Crystal record: BaTaNb2O6 (Cm)

The starting structure is that of BaNb3O6 (R3m), with 1/3 of the Nb replaced by Ta in one ordered arrangement.

How was it computed?
Structure relaxed by PBEsol in the program GPAW.

Computing times, on virtual CPUs of a shared server
Method | k-points | One run
PBEsol (GPAW) | 6×6×11 | 4.7 min on 8 CPUs
LAK (VASP) | 6×6×11 | not given
One run is the wall time to compute the 10-atom cell from scratch, at fixed geometry with those k-points, plus any analysis of its bands, orbitals and charges, which differs between methods.

A machine-learned potential finds that this structure, once disturbed, distorts and gains at least 104 meV per atom. The density of states is a broadened average over interpolated bands, and can be 20% or more from the value at the Fermi level itself.

What does the calculation predict?
Property | PBEsol
Formation energy (eV/atom) | −2.347
Volume per atom (Å³) | 13.76
Density of states at E_F (states/eV per atom) | 0.32

It has no band gap in PBEsol, and the states at the Fermi level are mainly Nb d and Ta d. The machine-learned potential MACE-MPA-0 has no result, as it relaxes the parent to another structure.

Where are the atoms?
The crystal is monoclinic (Cm). Its primitive cell in extended XYZ format, in Å:
10
Lattice="3.7056 -6.0388 0.4937 3.7056 6.0388 0.4937 -0.7644 0 2.9727" pbc="T T T"
O 4.916 1.428 1.205
O 1.649 1.297 2.814
O 3.053 3.67 2.631
O 1.649 -1.297 2.814
O 3.053 -3.67 2.631
O 4.916 -1.428 1.205
Nb 4.923 2.885 2.908
Nb 4.923 -2.885 2.908
Ba 0.227 0 0.839
Ta 3.014 0 3.395